Relaxed structures: Bi2InSb3Te9

Sheets with different numbers of layers were taken from layered Bi2InSb3Te9, stacked as in the bulk. Each sheet stands free in vacuum, and its atoms and in-plane lattice relaxed.

A sheet of Bi2InSb3Te9 (Cm), 1 layer, relaxed in PBE+D3(BJ) (VASP):
15
Lattice="11.2904 0.0014 0 -0.8094 4.1965 0 0 0 20.4175" pbc="T T F"
Te 4.846 0.935 6.492
Te 8.092 3.737 6.487
Te 0.822 2.335 6.575
In 2.443 0.471 8.138
Sb 5.652 3.266 8.149
Sb 9.703 1.872 8.196
Te 0.059 0.011 10.139
Te 7.239 1.396 10.132
Te 3.152 2.784 10.058
Sb 0.785 2.328 12.142
Bi 4.815 0.929 12.177
Bi 8.071 3.733 12.155
Te 2.328 0.449 13.883
Te 9.744 1.879 13.915
Te 5.616 3.26 13.95

A sheet of Bi2InSb3Te9 (Cm), 2 layers, relaxed in PBE+D3(BJ) (VASP):
30
Lattice="11.3264 -0.0002 0 -0.8126 4.2129 0 0 0 30.3754" pbc="T T F"
Te 4.852 0.936 6.471
Te 8.105 3.748 6.475
Te 0.813 2.342 6.552
In 2.438 0.47 8.106
Sb 5.655 3.276 8.121
Sb 9.722 1.875 8.173
Te 3.149 2.792 10.038
Te 0.056 0.011 10.11
Te 7.254 1.399 10.094
Bi 4.818 0.929 12.125
Sb 0.775 2.334 12.106
Bi 8.095 3.746 12.103
Te 2.335 0.45 13.847
Te 9.752 1.881 13.879
Te 5.638 3.272 13.904
Te 7.27 1.402 16.477
Te 3.172 2.797 16.479
Te 10.471 4.204 16.587
Sb 4.806 0.927 18.134
In 0.777 2.335 18.151
Sb 8.065 3.74 18.205
Te 2.303 0.444 20.049
Te 9.7 1.871 20.137
Te 5.578 3.261 20.112
Bi 7.234 1.395 22.139
Sb 10.446 4.2 22.129
Bi 3.155 2.793 22.164
Te 4.766 0.919 23.927
Te 0.656 2.311 23.863
Te 8.099 3.747 23.888
